Relaxed structures: CdAsTe3

Biaxial strain was applied to CdAsTe3 in the (001) plane. Positive strain is tensile. Indices refer to the conventional cell of the ordered crystal (C2/m). The atoms and the rest of the lattice relaxed, so that the only stress is the imposed one.

CdAsTe3 (C2/m), unstable to distortion according to a learned potential, relaxed in PBE+D3(BJ) (GPAW):
{"group": "C2/m", "cell": {"a": 7.01, "b": 12.19, "c": 7.542, "beta": 107.6}, "sites": [["As", "4i", 0.0576, 0, 0.1761], ["Cd", "4g", 0, 0.3322, 0], ["Te", "4i", 0.2356, 0.5, 0.2705], ["Te", "8j", 0.2353, 0.324, 0.7264]]}

CdAsTe3 (C2/m), -1% biaxial strain in the (001) plane, relaxed in PBE+D3(BJ) (GPAW):
{"group": "C2/m", "cell": {"a": 6.941, "b": 12.067, "c": 7.575, "beta": 107.41}, "sites": [["As", "4i", 0.0583, 0, 0.1756], ["Cd", "4g", 0, 0.3326, 0], ["Te", "4i", 0.2346, 0.5, 0.2725], ["Te", "8j", 0.2327, 0.3226, 0.7254]]}

CdAsTe3 (C2/m), -2% biaxial strain in the (001) plane, relaxed in PBE+D3(BJ) (GPAW):
{"group": "C2/m", "cell": {"a": 6.871, "b": 11.945, "c": 7.609, "beta": 107.23}, "sites": [["As", "4i", 0.0587, 0, 0.1751], ["Cd", "4g", 0, 0.333, 0], ["Te", "4i", 0.2335, 0.5, 0.2747], ["Te", "8j", 0.2301, 0.3211, 0.7245]]}

CdAsTe3 (C2/m), -3% biaxial strain in the (001) plane, relaxed in PBE+D3(BJ) (GPAW):
{"group": "C2/m", "cell": {"a": 6.801, "b": 11.823, "c": 7.646, "beta": 107.08}, "sites": [["As", "4i", 0.0594, 0, 0.1746], ["Cd", "4g", 0, 0.3335, 0], ["Te", "4i", 0.2323, 0.5, 0.277], ["Te", "8j", 0.227, 0.3195, 0.7235]]}

CdAsTe3 (C2/m), -3% biaxial strain in the (001) plane, other dimensions held, relaxed in PBE+D3(BJ) (GPAW):
{"group": "C2/m", "cell": {"a": 6.801, "b": 11.823, "c": 7.522, "beta": 107.14}, "sites": [["As", "4i", 0.0589, 0, 0.1768], ["Cd", "4g", 0, 0.3329, 0], ["Te", "4i", 0.2311, 0.5, 0.2792], ["Te", "8j", 0.2272, 0.3196, 0.7199]]}
